Relaxed structures: Pb2ZrSnO6

In Pb2ZrSnO6, every Pb atom was replaced by Ca, Ge, Sr or Ba. Each began in the structure of Pb2ZrSnO6, and the atoms and the lattice relaxed within its symmetry.

Pb2ZrSnO6 (Pm), unstable to distortion according to a learned potential, relaxed in PBEsol (VASP):
{"group": "Pm", "cell": {"a": 4.158, "b": 4.114, "c": 8.273, "beta": 91.01}, "sites": [["O", "1a", 0.5531, 0, 0.7212], ["O", "1a", 0.554, 0, 0.2226], ["O", "1b", 0.0247, 0.5, 0.2219], ["O", "1b", 0.0269, 0.5, 0.7138], ["O", "1b", 0.542, 0.5, 0.4908], ["O", "1b", 0.5624, 0.5, 0.9842], ["Pb", "1a", 0.9489, 0, 0.021], ["Pb", "1a", 0.9772, 0, 0.5275], ["Sn", "1b", 0.5175, 0.5, 0.7426], ["Zr", "1b", 0.5073, 0.5, 0.2475]]}

Pb2ZrSnO6 (Pm), unstable to distortion according to a learned potential, relaxed in r2SCAN (VASP):
{"group": "Pm", "cell": {"a": 4.159, "b": 4.111, "c": 8.289, "beta": 91.05}, "sites": [["O", "1a", 0.5528, 0, 0.7219], ["O", "1a", 0.5542, 0, 0.2214], ["O", "1b", 0.0251, 0.5, 0.221], ["O", "1b", 0.0279, 0.5, 0.7149], ["O", "1b", 0.5444, 0.5, 0.4917], ["O", "1b", 0.5644, 0.5, 0.9823], ["Pb", "1a", 0.9452, 0, 0.0201], ["Pb", "1a", 0.975, 0, 0.53], ["Sn", "1b", 0.5182, 0.5, 0.7421], ["Zr", "1b", 0.5069, 0.5, 0.2475]]}

Ca2ZrSnO6 (Pm), unstable to distortion according to a learned potential, relaxed in r2SCAN (VASP):
{"group": "Pm", "cell": {"a": 4.088, "b": 4.052, "c": 8.275, "beta": 91.32}, "sites": [["Ca", "1a", 0.0425, 0, 0.5457], ["Ca", "1a", 0.9455, 0, 0.0347], ["O", "1a", 0.4818, 0, 0.2056], ["O", "1a", 0.5567, 0, 0.7153], ["O", "1b", 0.0039, 0.5, 0.2227], ["O", "1b", 0.0429, 0.5, 0.7126], ["O", "1b", 0.5233, 0.5, 0.4885], ["O", "1b", 0.5751, 0.5, 0.9806], ["Sn", "1b", 0.5417, 0.5, 0.7415], ["Zr", "1b", 0.5005, 0.5, 0.2459]]}

Ge2ZrSnO6 (Pm), unstable to distortion according to a learned potential, relaxed in r2SCAN (VASP):
{"group": "Pm", "cell": {"a": 4.159, "b": 3.994, "c": 8.294, "beta": 91.83}, "sites": [["Ge", "1a", 0.8884, 0, 0.042], ["Ge", "1a", 0.9239, 0, 0.5555], ["O", "1a", 0.5797, 0, 0.2025], ["O", "1a", 0.5963, 0, 0.7103], ["O", "1b", 0.0257, 0.5, 0.2149], ["O", "1b", 0.0333, 0.5, 0.7013], ["O", "1b", 0.5632, 0.5, 0.4914], ["O", "1b", 0.5919, 0.5, 0.9799], ["Sn", "1b", 0.5145, 0.5, 0.7432], ["Zr", "1b", 0.497, 0.5, 0.252]]}
